Relaxed structures: In6PNAs4

Biaxial strain was applied to In6PNAs4 in the (001) plane. Positive strain is tensile. Indices refer to the conventional cell of the ordered crystal (Pmm2). The atoms and the rest of the lattice relaxed, so that the only stress is the imposed one.

In6PNAs4 (Pmm2), relaxed in PBEsol (VASP):
{"group": "Pmm2", "cell": {"a": 4.142, "b": 12.556, "c": 5.813}, "sites": [["As", "2g", 0, 0.3475, 0.0061], ["As", "2h", 0.5, 0.1771, 0.5012], ["In", "1b", 0, 0.5, 0.3205], ["In", "1c", 0.5, 0, 0.7433], ["In", "2g", 0, 0.1675, 0.2306], ["In", "2h", 0.5, 0.3606, 0.7311], ["N", "1d", 0.5, 0.5, 0.5059], ["P", "1a", 0, 0, 0.9926]]}

In6PNAs4 (Pmm2), relaxed in PBE (CP2K):
{"group": "Pmm2", "cell": {"a": 4.224, "b": 12.781, "c": 5.93}, "sites": [["As", "2g", 0, 0.3465, 0.0051], ["As", "2h", 0.5, 0.1765, 0.5009], ["In", "1b", 0, 0.5, 0.3165], ["In", "1c", 0.5, 0, 0.7453], ["In", "2g", 0, 0.167, 0.2321], ["In", "2h", 0.5, 0.3604, 0.7311], ["N", "1d", 0.5, 0.5, 0.5069], ["P", "1a", 0, 0, 0.993]]}

In6PNAs4 (Pmm2), -2.4% biaxial strain in the (001) plane, relaxed in PBEsol (VASP):
{"group": "Pmm2", "cell": {"a": 4.042, "b": 12.255, "c": 5.977}, "sites": [["As", "2g", 0, 0.3488, 0.0071], ["As", "2h", 0.5, 0.1769, 0.4995], ["In", "1b", 0, 0.5, 0.322], ["In", "1c", 0.5, 0, 0.7425], ["In", "2g", 0, 0.1676, 0.2292], ["In", "2h", 0.5, 0.3595, 0.7325], ["N", "1d", 0.5, 0.5, 0.5076], ["P", "1a", 0, 0, 0.9916]]}

In6PNAs4 (Pmm2), -2.4% biaxial strain in the (001) plane, relaxed in PBE (CP2K):
{"group": "Pmm2", "cell": {"a": 4.122, "b": 12.474, "c": 6.087}, "sites": [["As", "2g", 0, 0.3477, 0.0061], ["As", "2h", 0.5, 0.1763, 0.4994], ["In", "1b", 0, 0.5, 0.3185], ["In", "1c", 0.5, 0, 0.7444], ["In", "2g", 0, 0.1671, 0.2306], ["In", "2h", 0.5, 0.3593, 0.7324], ["N", "1d", 0.5, 0.5, 0.5084], ["P", "1a", 0, 0, 0.9919]]}

In6PNAs4 (Pmm2), -1.2% biaxial strain in the (001) plane, relaxed in PBEsol (VASP):
{"group": "Pmm2", "cell": {"a": 4.092, "b": 12.406, "c": 5.896}, "sites": [["As", "2g", 0, 0.3481, 0.0066], ["As", "2h", 0.5, 0.177, 0.5003], ["In", "1b", 0, 0.5, 0.3211], ["In", "1c", 0.5, 0, 0.7429], ["In", "2g", 0, 0.1675, 0.2299], ["In", "2h", 0.5, 0.3601, 0.7318], ["N", "1d", 0.5, 0.5, 0.5067], ["P", "1a", 0, 0, 0.9921]]}

In6PNAs4 (Pmm2), -1.2% biaxial strain in the (001) plane, relaxed in PBE (CP2K):
{"group": "Pmm2", "cell": {"a": 4.173, "b": 12.627, "c": 6.009}, "sites": [["As", "2g", 0, 0.3471, 0.0056], ["As", "2h", 0.5, 0.1764, 0.5001], ["In", "1b", 0, 0.5, 0.3175], ["In", "1c", 0.5, 0, 0.7449], ["In", "2g", 0, 0.1671, 0.2314], ["In", "2h", 0.5, 0.3599, 0.7317], ["N", "1d", 0.5, 0.5, 0.5076], ["P", "1a", 0, 0, 0.9925]]}

In6PNAs4 (Pmm2), +1.2% biaxial strain in the (001) plane, relaxed in PBEsol (VASP):
{"group": "Pmm2", "cell": {"a": 4.191, "b": 12.707, "c": 5.728}, "sites": [["As", "2g", 0, 0.3469, 0.0056], ["As", "2h", 0.5, 0.1772, 0.502], ["In", "1b", 0, 0.5, 0.3198], ["In", "1c", 0.5, 0, 0.7437], ["In", "2g", 0, 0.1674, 0.2313], ["In", "2h", 0.5, 0.3612, 0.7304], ["N", "1d", 0.5, 0.5, 0.505], ["P", "1a", 0, 0, 0.9931]]}

In6PNAs4 (Pmm2), +1.2% biaxial strain in the (001) plane, relaxed in PBE (CP2K):
{"group": "Pmm2", "cell": {"a": 4.275, "b": 12.934, "c": 5.849}, "sites": [["As", "2g", 0, 0.346, 0.0045], ["As", "2h", 0.5, 0.1766, 0.5018], ["In", "1b", 0, 0.5, 0.3157], ["In", "1c", 0.5, 0, 0.7459], ["In", "2g", 0, 0.167, 0.2328], ["In", "2h", 0.5, 0.361, 0.7304], ["N", "1d", 0.5, 0.5, 0.5061], ["P", "1a", 0, 0, 0.9935]]}

In6PNAs4 (Pmm2), +2.4% biaxial strain in the (001) plane, relaxed in PBEsol (VASP):
{"group": "Pmm2", "cell": {"a": 4.241, "b": 12.858, "c": 5.64}, "sites": [["As", "2g", 0, 0.3464, 0.005], ["As", "2h", 0.5, 0.1773, 0.5029], ["In", "1b", 0, 0.5, 0.3192], ["In", "1c", 0.5, 0, 0.7441], ["In", "2g", 0, 0.1674, 0.2319], ["In", "2h", 0.5, 0.3617, 0.7297], ["N", "1d", 0.5, 0.5, 0.5041], ["P", "1a", 0, 0, 0.9935]]}

In6PNAs4 (Pmm2), +2.4% biaxial strain in the (001) plane, relaxed in PBE (CP2K):
{"group": "Pmm2", "cell": {"a": 4.325, "b": 13.088, "c": 5.767}, "sites": [["As", "2g", 0, 0.3455, 0.0041], ["As", "2h", 0.5, 0.1767, 0.5025], ["In", "1b", 0, 0.5, 0.315], ["In", "1c", 0.5, 0, 0.7461], ["In", "2g", 0, 0.1669, 0.2335], ["In", "2h", 0.5, 0.3615, 0.7298], ["N", "1d", 0.5, 0.5, 0.5054], ["P", "1a", 0, 0, 0.9938]]}

In6PNAs4 (Pmm2), +2.4% biaxial strain in the (001) plane, other dimensions held, relaxed in PBEsol (VASP):
{"group": "Pmm2", "cell": {"a": 4.241, "b": 12.858, "c": 5.813}, "sites": [["As", "2g", 0, 0.3464, 0.0048], ["As", "2h", 0.5, 0.1769, 0.5014], ["In", "1b", 0, 0.5, 0.3173], ["In", "1c", 0.5, 0, 0.745], ["In", "2g", 0, 0.1674, 0.2321], ["In", "2h", 0.5, 0.3614, 0.7301], ["N", "1d", 0.5, 0.5, 0.5073], ["P", "1a", 0, 0, 0.9936]]}

In6PNAs4 (Pmm2), +2.4% biaxial strain in the (001) plane, other dimensions held, relaxed in PBE (CP2K):
{"group": "Pmm2", "cell": {"a": 4.325, "b": 13.088, "c": 5.93}, "sites": [["As", "2g", 0, 0.3455, 0.0039], ["As", "2h", 0.5, 0.1763, 0.5011], ["In", "1b", 0, 0.5, 0.3132], ["In", "1c", 0.5, 0, 0.7468], ["In", "2g", 0, 0.1668, 0.2336], ["In", "2h", 0.5, 0.3613, 0.7302], ["N", "1d", 0.5, 0.5, 0.5085], ["P", "1a", 0, 0, 0.9938]]}
